Relaxed structures: K2SiF6

A uniaxial stress strained K2SiF6 along [111]. Positive strain is tensile. The atoms and the rest of the lattice relaxed, so that the only stress is the imposed one.

K2SiF6 (Fm-3m), relaxed in PBEsol (our DFT code):
{"group": "Fm-3m", "cell": {"a": 8.089}, "sites": [["F", "24e", 0, 0, 0.2106], ["K", "8c", 0.25, 0.25, 0.25], ["Si", "4a", 0, 0, 0]]}

K2SiF6 (Fm-3m), -1.5% uniaxial strain along [111], relaxed in PBEsol (our DFT code):
{"group": "R-3m", "cell": {"a": 5.745, "c": 13.8}, "sites": [["F", "18h", 0.0537, 0.5268, 0.7379], ["K", "6c", 0, 0, 0.2515], ["Si", "3a", 0, 0, 0]]}

K2SiF6 (Fm-3m), -1.5% uniaxial strain along [111], relaxed in LDA (GPAW):
{"group": "R-3m", "cell": {"a": 5.524, "c": 13.264}, "sites": [["F", "18h", 0.0432, 0.5216, 0.7406], ["K", "6c", 0, 0, 0.2518], ["Si", "3a", 0, 0, 0]]}

K2SiF6 (Fm-3m), -1.5% uniaxial strain along [111], relaxed in r2SCAN (our DFT code):
{"group": "R-3m", "cell": {"a": 5.708, "c": 13.709}, "sites": [["F", "18h", 0.0532, 0.5266, 0.738], ["K", "6c", 0, 0, 0.2516], ["Si", "3a", 0, 0, 0]]}

K2SiF6 (Fm-3m), +1.5% uniaxial strain along [111], relaxed in PBEsol (our DFT code):
{"group": "R-3m", "cell": {"a": 5.697, "c": 14.22}, "sites": [["F", "18h", 0.0515, 0.5257, 0.7359], ["K", "6c", 0, 0, 0.2488], ["Si", "3a", 0, 0, 0]]}

K2SiF6 (Fm-3m), +1.5% uniaxial strain along [111], relaxed in LDA (GPAW):
{"group": "R-3m", "cell": {"a": 5.474, "c": 13.668}, "sites": [["F", "18h", 0.0407, 0.5204, 0.7385], ["K", "6c", 0, 0, 0.2484], ["Si", "3a", 0, 0, 0]]}

K2SiF6 (Fm-3m), +1.5% uniaxial strain along [111], relaxed in r2SCAN (our DFT code):
{"group": "R-3m", "cell": {"a": 5.659, "c": 14.127}, "sites": [["F", "18h", 0.0509, 0.5255, 0.736], ["K", "6c", 0, 0, 0.2486], ["Si", "3a", 0, 0, 0]]}

K2SiF6 (Fm-3m), +3% uniaxial strain along [111], relaxed in PBEsol (our DFT code):
{"group": "R-3m", "cell": {"a": 5.677, "c": 14.43}, "sites": [["F", "18h", 0.0506, 0.5253, 0.735], ["K", "6c", 0, 0, 0.2479], ["Si", "3a", 0, 0, 0]]}

K2SiF6 (Fm-3m), +3% uniaxial strain along [111], relaxed in LDA (GPAW):
{"group": "R-3m", "cell": {"a": 5.453, "c": 13.87}, "sites": [["F", "18h", 0.0397, 0.5198, 0.7376], ["K", "6c", 0, 0, 0.247], ["Si", "3a", 0, 0, 0]]}

K2SiF6 (Fm-3m), +3% uniaxial strain along [111], relaxed in r2SCAN (our DFT code):
{"group": "R-3m", "cell": {"a": 5.639, "c": 14.336}, "sites": [["F", "18h", 0.05, 0.525, 0.7351], ["K", "6c", 0, 0, 0.2474], ["Si", "3a", 0, 0, 0]]}

K2SiF6 (Fm-3m), +3% uniaxial strain along [111], other dimensions held, relaxed in PBEsol (our DFT code):
{"group": "R-3m", "cell": {"a": 5.72, "c": 14.43}, "sites": [["F", "18h", 0.0525, 0.5263, 0.735], ["K", "6c", 0, 0, 0.2484], ["Si", "3a", 0, 0, 0]]}

K2SiF6 (Fm-3m), +3% uniaxial strain along [111], other dimensions held, relaxed in LDA (GPAW):
{"group": "R-3m", "cell": {"a": 5.498, "c": 13.87}, "sites": [["F", "18h", 0.0419, 0.521, 0.7376], ["K", "6c", 0, 0, 0.2477], ["Si", "3a", 0, 0, 0]]}

K2SiF6 (Fm-3m), +3% uniaxial strain along [111], other dimensions held, relaxed in r2SCAN (our DFT code):
{"group": "R-3m", "cell": {"a": 5.682, "c": 14.336}, "sites": [["F", "18h", 0.052, 0.526, 0.7351], ["K", "6c", 0, 0, 0.2481], ["Si", "3a", 0, 0, 0]]}
